Zr3IrCuNiAl3 (P-6)

Zr3IrCuNiAl3 was built from Zr3IrCoNiAl3 (P-6) by replacing Co by Cu.

The geometry is from r2SCAN (our DFT code, 500 eV cutoff) under symmetry constraints. Values from the hybrid HSE06 (our DFT code) and PBEsol (our DFT code) follow a separate relaxation.

Computing times, on virtual CPUs of a shared AMD EPYC server
Method | k-points | One run
r2SCAN (our DFT code) | 5×5×10 | 40 s on 1 CPU
PBEsol (our DFT code) | 5×5×10 | 32 s on 1 CPU
TPSS (VASP) | 5×5×10 | not given
HSE06 (our DFT code) | 5×5×10 | 69 s on 6 CPUs
PBEsol+DMFT (w2dynamics) | 10×6×6 | not given
One run is the wall time to compute the 9-atom cell from scratch, at fixed geometry with those k-points, plus any analysis of its bands, orbitals and charges, which differs between methods. DMFT's k-points and times are for primitive cells, which can have fewer atoms, and one run covers its bands and all the iterations of its loop.

The properties listed below are for a state with no moment on Ni. The resistivity is only the part that phonons cause in a perfect, ordered crystal, by the Boltzmann equation with harmonic phonons and no thermal expansion. In tests, half of 74 compounds measured 1.1 to 2 times r2SCAN's value, or 1.2 to 2.1 times PBEsol's, in part from their defects. A quarter measured more, carbides often several times as much, and a few about a third less than was computed. Spin-orbit coupling is left out, and can matter with Ir: in tests with Ta, W, Re, Ir and Pt, leaving it out put the resistivity 4 to 36% low. The mean over directions is the inverse of the mean conductivity, and is near a polycrystal's value. HSE06 tends to make a metal's bands too wide and its moments too large, so a GGA is often nearer to measurement.

The crystal is hexagonal (P-6). Its primitive cell in extended XYZ format, in Å:
9
Lattice="6.9908 0 0 -3.4954 6.0542 0 0 0 3.5261" pbc="T T T"
Al -0.873 5.508 1.763
Al -0.839 2.544 1.763
Al 1.711 4.056 1.763
Cu 0 0 1.763
Ni 0 4.036 0
Zr 4.171 4.02 0
Zr 1.424 1.602 0
Zr 4.892 0.432 0
Ir 3.495 2.018 1.763

At 0 K, r2SCAN finds no imaginary vibration in a supercell of 144 atoms, though the machine-learned potential PET-OMat-S finds a vibration that is very soft or unstable.

Method | Formation energy (eV/atom) | Volume per atom (Å³) | Resistivity from phonons at 300 K (mean over directions), in μΩ cm | Bulk modulus (GPa)
r2SCAN | −0.748 | 16.58 | 47.4 | n/a
HSE06 | −0.776 | 16.54 | n/a | n/a
PBEsol | −0.698 | 16.29 | 50.9 | 151

It has no band gap in r2SCAN. It has none in HSE06 either. Dynamical mean-field theory (PBEsol+DMFT in w2dynamics; U = 8.5 eV and J = 0.93 eV on Ni d) describes the paramagnet at 600 K. Such results depend on U and J. The paramagnet is a Fermi liquid. It has a mass enhancement of 1.0 and no large unscreened d moment.